Relaxed structures: MgGeP2

In MgGeP2, one Mg atom in 10 was replaced by Cu, Au or Bi. All runs used one cell of 40 atoms, in which the atoms and the lattice relaxed.

MgGeP2 (I-42d), relaxed in r2SCAN+D3(BJ)-ATM:
{"group": "I-42d", "cell": {"a": 5.747, "c": 10.563}, "sites": [["Ge", "4b", 0, 0, 0.5], ["Mg", "4a", 0, 0, 0], ["P", "8d", 0.22, 0.75, 0.625]]}

Cu substituting for Mg in MgGeP2 (I-42d), 1 in 10, relaxed in r2SCAN:
{"group": "I-4", "cell": {"a": 12.817, "c": 10.566}, "sites": [["Cu", "2b", 0, 0, 0.5], ["Ge", "2a", 0, 0, 0], ["Ge", "2c", 0, 0.5, 0.25], ["Ge", "8g", 0.0974, 0.1975, 0.7446], ["Ge", "8g", 0.1025, 0.7022, 0.5011], ["Mg", "2d", 0, 0.5, 0.75], ["Mg", "8g", 0.0981, 0.6994, 0.0004], ["Mg", "8g", 0.0982, 0.1975, 0.2568], ["P", "8g", 0.0392, 0.8562, 0.874], ["P", "8g", 0.0424, 0.3385, 0.6236], ["P", "8g", 0.0585, 0.3607, 0.1279], ["P", "8g", 0.0598, 0.8543, 0.3896], ["P", "8g", 0.2368, 0.2525, 0.8718]]}

Cu substituting for Mg in MgGeP2 (I-42d), 1 in 10, relaxed in PBEsol:
{"group": "I-4", "cell": {"a": 12.806, "c": 10.514}, "sites": [["Cu", "2b", 0, 0, 0.5], ["Ge", "2a", 0, 0, 0], ["Ge", "2c", 0, 0.5, 0.25], ["Ge", "8g", 0.0973, 0.1971, 0.7446], ["Ge", "8g", 0.1027, 0.7032, 0.501], ["Mg", "2d", 0, 0.5, 0.75], ["Mg", "8g", 0.0976, 0.6988, 0.0005], ["Mg", "8g", 0.0977, 0.1974, 0.2574], ["P", "8g", 0.0396, 0.856, 0.8742], ["P", "8g", 0.0421, 0.3385, 0.6236], ["P", "8g", 0.0593, 0.3607, 0.1282], ["P", "8g", 0.0593, 0.8561, 0.3905], ["P", "8g", 0.2372, 0.2519, 0.8716]]}

Cu substituting for Mg in MgGeP2 (I-42d), 1 in 10, relaxed in r2SCAN+D3(BJ)-ATM:
{"group": "I-4", "cell": {"a": 12.774, "c": 10.512}, "sites": [["Cu", "2b", 0, 0, 0.5], ["Ge", "2a", 0, 0, 0], ["Ge", "2c", 0, 0.5, 0.25], ["Ge", "8g", 0.0974, 0.1974, 0.7446], ["Ge", "8g", 0.1026, 0.7022, 0.5011], ["Mg", "2d", 0, 0.5, 0.75], ["Mg", "8g", 0.0981, 0.6994, 0.0003], ["Mg", "8g", 0.0981, 0.1975, 0.257], ["P", "8g", 0.0394, 0.8562, 0.8739], ["P", "8g", 0.0424, 0.3387, 0.6235], ["P", "8g", 0.0585, 0.3605, 0.128], ["P", "8g", 0.0598, 0.8544, 0.3897], ["P", "8g", 0.2369, 0.2523, 0.8717]]}

Au substituting for Mg in MgGeP2 (I-42d), 1 in 10, relaxed in r2SCAN:
{"group": "I-4", "cell": {"a": 12.889, "c": 10.541}, "sites": [["Au", "2b", 0, 0, 0.5], ["Ge", "2a", 0, 0, 0], ["Ge", "2c", 0, 0.5, 0.25], ["Ge", "8g", 0.0979, 0.1984, 0.7451], ["Ge", "8g", 0.1031, 0.6983, 0.5011], ["Mg", "2d", 0, 0.5, 0.75], ["Mg", "8g", 0.0993, 0.1977, 0.2562], ["Mg", "8g", 0.0995, 0.7007, 0.9998], ["P", "8g", 0.0385, 0.8567, 0.8734], ["P", "8g", 0.0429, 0.3386, 0.6232], ["P", "8g", 0.0557, 0.3601, 0.1278], ["P", "8g", 0.0618, 0.8467, 0.3853], ["P", "8g", 0.2359, 0.2536, 0.8723]]}

Au substituting for Mg in MgGeP2 (I-42d), 1 in 10, relaxed in PBEsol:
{"group": "I-4", "cell": {"a": 12.882, "c": 10.487}, "sites": [["Au", "2a", 0, 0, 0], ["Ge", "2b", 0, 0, 0.5], ["Ge", "2c", 0, 0.5, 0.25], ["Ge", "8g", 0.0976, 0.8019, 0.7551], ["Ge", "8g", 0.1034, 0.3013, 0.999], ["Mg", "2d", 0, 0.5, 0.75], ["Mg", "8g", 0.0991, 0.8024, 0.2432], ["Mg", "8g", 0.0993, 0.2996, 0.5001], ["P", "8g", 0.039, 0.1434, 0.6265], ["P", "8g", 0.0427, 0.6613, 0.877], ["P", "8g", 0.056, 0.6402, 0.3718], ["P", "8g", 0.0615, 0.1522, 0.1138], ["P", "8g", 0.236, 0.7468, 0.628]]}

Au substituting for Mg in MgGeP2 (I-42d), 1 in 10, relaxed in r2SCAN+D3(BJ)-ATM:
{"group": "I-4", "cell": {"a": 12.848, "c": 10.485}, "sites": [["Au", "2a", 0, 0, 0], ["Ge", "2b", 0, 0, 0.5], ["Ge", "2c", 0, 0.5, 0.25], ["Ge", "8g", 0.0979, 0.8016, 0.755], ["Ge", "8g", 0.1032, 0.3019, 0.9989], ["Mg", "2d", 0, 0.5, 0.75], ["Mg", "8g", 0.0992, 0.8023, 0.2436], ["Mg", "8g", 0.0995, 0.2992, 0.5003], ["P", "8g", 0.0387, 0.1433, 0.6267], ["P", "8g", 0.0429, 0.6612, 0.877], ["P", "8g", 0.0555, 0.6402, 0.3721], ["P", "8g", 0.0618, 0.1534, 0.1146], ["P", "8g", 0.236, 0.7465, 0.6278]]}

Bi substituting for Mg in MgGeP2 (I-42d), 1 in 10, spin-polarized, relaxed in r2SCAN:
{"group": "I-4", "cell": {"a": 13.118, "c": 10.412}, "sites": [["Bi", "2a", 0, 0, 0], ["Ge", "2b", 0, 0, 0.5], ["Ge", "2c", 0, 0.5, 0.25], ["Ge", "8g", 0.0988, 0.7995, 0.7521], ["Ge", "8g", 0.1029, 0.3108, 0], ["Mg", "2d", 0, 0.5, 0.75], ["Mg", "8g", 0.101, 0.7989, 0.2484], ["Mg", "8g", 0.1046, 0.2963, 0.5021], ["P", "8g", 0.0378, 0.1419, 0.6276], ["P", "8g", 0.0441, 0.6617, 0.8769], ["P", "8g", 0.0471, 0.6404, 0.3748], ["P", "8g", 0.067, 0.1718, 0.129], ["P", "8g", 0.2338, 0.742, 0.6263]]}

Bi substituting for Mg in MgGeP2 (I-42d), 1 in 10, spin-polarized, relaxed in PBEsol:
{"group": "I-4", "cell": {"a": 13.117, "c": 10.318}, "sites": [["Bi", "2a", 0, 0, 0], ["Ge", "2b", 0, 0, 0.5], ["Ge", "2c", 0, 0.5, 0.25], ["Ge", "8g", 0.0982, 0.7991, 0.7519], ["Ge", "8g", 0.1029, 0.3104, 0], ["Mg", "2d", 0, 0.5, 0.75], ["Mg", "8g", 0.1013, 0.799, 0.2492], ["Mg", "8g", 0.1049, 0.2961, 0.5017], ["P", "8g", 0.0381, 0.1421, 0.6271], ["P", "8g", 0.0442, 0.6614, 0.8774], ["P", "8g", 0.0473, 0.6406, 0.3748], ["P", "8g", 0.0665, 0.1709, 0.13], ["P", "8g", 0.2341, 0.7419, 0.6271]]}

Bi substituting for Mg in MgGeP2 (I-42d), 1 in 10, spin-polarized, relaxed in r2SCAN+D3(BJ)-ATM:
{"group": "I-4", "cell": {"a": 13.079, "c": 10.341}, "sites": [["Bi", "2a", 0, 0, 0], ["Ge", "2b", 0, 0, 0.5], ["Ge", "2c", 0, 0.5, 0.25], ["Ge", "8g", 0.0987, 0.7995, 0.7521], ["Ge", "8g", 0.1029, 0.311, 0], ["Mg", "2d", 0, 0.5, 0.75], ["Mg", "8g", 0.1011, 0.7988, 0.2483], ["Mg", "8g", 0.1047, 0.2961, 0.5023], ["P", "8g", 0.038, 0.1418, 0.6278], ["P", "8g", 0.0443, 0.6615, 0.8769], ["P", "8g", 0.0469, 0.6406, 0.3748], ["P", "8g", 0.0668, 0.1719, 0.1292], ["P", "8g", 0.2338, 0.7421, 0.6263]]}
